Relaxed structures: Al2S3

Biaxial strain was applied to Al2S3 in the (001) plane. Positive strain is tensile. The atoms and the rest of the lattice relaxed, so that the only stress is the imposed one.

Al2S3 (C2/m), relaxed in vdW-DF (SIESTA):
{"group": "C2/m", "cell": {"a": 13.613, "b": 3.757, "c": 9.459, "beta": 98.23}, "sites": [["Al", "4i", 0.1131, 0, 0.3318], ["Al", "4i", 0.1384, 0.5, 0.7257], ["S", "4i", 0.0506, 0, 0.7894], ["S", "4i", 0.1326, 0.5, 0.4768], ["S", "4i", 0.2072, 0, 0.1591]]}

Al2S3 (C2/m), -1% biaxial strain in the (001) plane, relaxed in r2SCAN+D3(BJ) (our DFT code):
{"group": "C2/m", "cell": {"a": 13.204, "b": 3.642, "c": 9.231, "beta": 98.23}, "sites": [["Al", "4i", 0.1141, 0, 0.3316], ["Al", "4i", 0.1379, 0.5, 0.728], ["S", "4i", 0.0498, 0, 0.7912], ["S", "4i", 0.1324, 0.5, 0.4785], ["S", "4i", 0.2069, 0, 0.1564]]}

Al2S3 (C2/m), -1% biaxial strain in the (001) plane, relaxed in rVV10 (our DFT code):
{"group": "C2/m", "cell": {"a": 13.344, "b": 3.676, "c": 9.221, "beta": 98.12}, "sites": [["Al", "4i", 0.1136, 0, 0.3301], ["Al", "4i", 0.138, 0.5, 0.7315], ["S", "4i", 0.0496, 0, 0.7963], ["S", "4i", 0.1325, 0.5, 0.4787], ["S", "4i", 0.2066, 0, 0.1529]]}

Al2S3 (C2/m), -1% biaxial strain in the (001) plane, relaxed in HSE06+D3(BJ) (our DFT code):
{"group": "C2/m", "cell": {"a": 13.091, "b": 3.613, "c": 9.081, "beta": 98.21}, "sites": [["Al", "4i", 0.1153, 0, 0.331], ["Al", "4i", 0.1371, 0.5, 0.7323], ["S", "4i", 0.0483, 0, 0.7965], ["S", "4i", 0.1328, 0.5, 0.4801], ["S", "4i", 0.2068, 0, 0.1515]]}

Al2S3 (C2/m), -2% biaxial strain in the (001) plane, relaxed in r2SCAN+D3(BJ) (our DFT code):
{"group": "C2/m", "cell": {"a": 13.071, "b": 3.605, "c": 9.275, "beta": 97.97}, "sites": [["Al", "4i", 0.1144, 0, 0.3323], ["Al", "4i", 0.1378, 0.5, 0.7283], ["S", "4i", 0.049, 0, 0.793], ["S", "4i", 0.1323, 0.5, 0.4799], ["S", "4i", 0.2065, 0, 0.1561]]}

Al2S3 (C2/m), -2% biaxial strain in the (001) plane, relaxed in rVV10 (our DFT code):
{"group": "C2/m", "cell": {"a": 13.21, "b": 3.639, "c": 9.267, "beta": 97.85}, "sites": [["Al", "4i", 0.1139, 0, 0.331], ["Al", "4i", 0.1379, 0.5, 0.7318], ["S", "4i", 0.0488, 0, 0.7979], ["S", "4i", 0.1324, 0.5, 0.4802], ["S", "4i", 0.2062, 0, 0.1527]]}

Al2S3 (C2/m), -2% biaxial strain in the (001) plane, relaxed in HSE06+D3(BJ) (our DFT code):
{"group": "C2/m", "cell": {"a": 12.959, "b": 3.577, "c": 9.123, "beta": 97.98}, "sites": [["Al", "4i", 0.1158, 0, 0.3317], ["Al", "4i", 0.1369, 0.5, 0.7326], ["S", "4i", 0.0474, 0, 0.7984], ["S", "4i", 0.1326, 0.5, 0.4816], ["S", "4i", 0.2064, 0, 0.1511]]}

Al2S3 (C2/m), -3% biaxial strain in the (001) plane, relaxed in r2SCAN+D3(BJ) (our DFT code):
{"group": "C2/m", "cell": {"a": 12.937, "b": 3.568, "c": 9.317, "beta": 97.7}, "sites": [["Al", "4i", 0.1148, 0, 0.3329], ["Al", "4i", 0.1378, 0.5, 0.7284], ["S", "4i", 0.0482, 0, 0.7948], ["S", "4i", 0.1322, 0.5, 0.4812], ["S", "4i", 0.2062, 0, 0.1557]]}

Al2S3 (C2/m), -3% biaxial strain in the (001) plane, relaxed in rVV10 (our DFT code):
{"group": "C2/m", "cell": {"a": 13.075, "b": 3.602, "c": 9.312, "beta": 97.58}, "sites": [["Al", "4i", 0.1143, 0, 0.3318], ["Al", "4i", 0.1379, 0.5, 0.732], ["S", "4i", 0.048, 0, 0.7995], ["S", "4i", 0.1323, 0.5, 0.4815], ["S", "4i", 0.2059, 0, 0.1525]]}

Al2S3 (C2/m), -3% biaxial strain in the (001) plane, relaxed in HSE06+D3(BJ) (our DFT code):
{"group": "C2/m", "cell": {"a": 12.826, "b": 3.54, "c": 9.163, "beta": 97.72}, "sites": [["Al", "4i", 0.1163, 0, 0.3323], ["Al", "4i", 0.1367, 0.5, 0.7327], ["S", "4i", 0.0465, 0, 0.8002], ["S", "4i", 0.1324, 0.5, 0.4829], ["S", "4i", 0.2061, 0, 0.1507]]}

Al2S3 (C2/m), -3% biaxial strain in the (001) plane, relaxed in vdW-DF (SIESTA):
{"group": "C2/m", "cell": {"a": 13.205, "b": 3.644, "c": 9.591, "beta": 97.48}, "sites": [["Al", "4i", 0.1141, 0, 0.334], ["Al", "4i", 0.1383, 0.5, 0.7262], ["S", "4i", 0.0485, 0, 0.7937], ["S", "4i", 0.1324, 0.5, 0.4806], ["S", "4i", 0.2061, 0, 0.1585]]}

Al2S3 (C2/m), -3% biaxial strain in the (001) plane, other dimensions held, relaxed in r2SCAN+D3(BJ) (our DFT code):
{"group": "C2/m", "cell": {"a": 12.937, "b": 3.568, "c": 9.183, "beta": 98.26}, "sites": [["Al", "4i", 0.1147, 0, 0.3314], ["Al", "4i", 0.1381, 0.5, 0.7319], ["S", "4i", 0.0489, 0, 0.7986], ["S", "4i", 0.1322, 0.5, 0.4815], ["S", "4i", 0.2049, 0, 0.1516]]}

Al2S3 (C2/m), -3% biaxial strain in the (001) plane, other dimensions held, relaxed in rVV10 (our DFT code):
{"group": "C2/m", "cell": {"a": 13.075, "b": 3.602, "c": 9.169, "beta": 98.13}, "sites": [["Al", "4i", 0.1143, 0, 0.3303], ["Al", "4i", 0.138, 0.5, 0.7356], ["S", "4i", 0.0484, 0, 0.8034], ["S", "4i", 0.1324, 0.5, 0.4819], ["S", "4i", 0.2047, 0, 0.1484]]}

Al2S3 (C2/m), -3% biaxial strain in the (001) plane, other dimensions held, relaxed in HSE06+D3(BJ) (our DFT code):
{"group": "C2/m", "cell": {"a": 12.827, "b": 3.54, "c": 9.031, "beta": 98.23}, "sites": [["Al", "4i", 0.1166, 0, 0.3311], ["Al", "4i", 0.1366, 0.5, 0.7364], ["S", "4i", 0.0466, 0, 0.804], ["S", "4i", 0.1325, 0.5, 0.4835], ["S", "4i", 0.2052, 0, 0.1469]]}
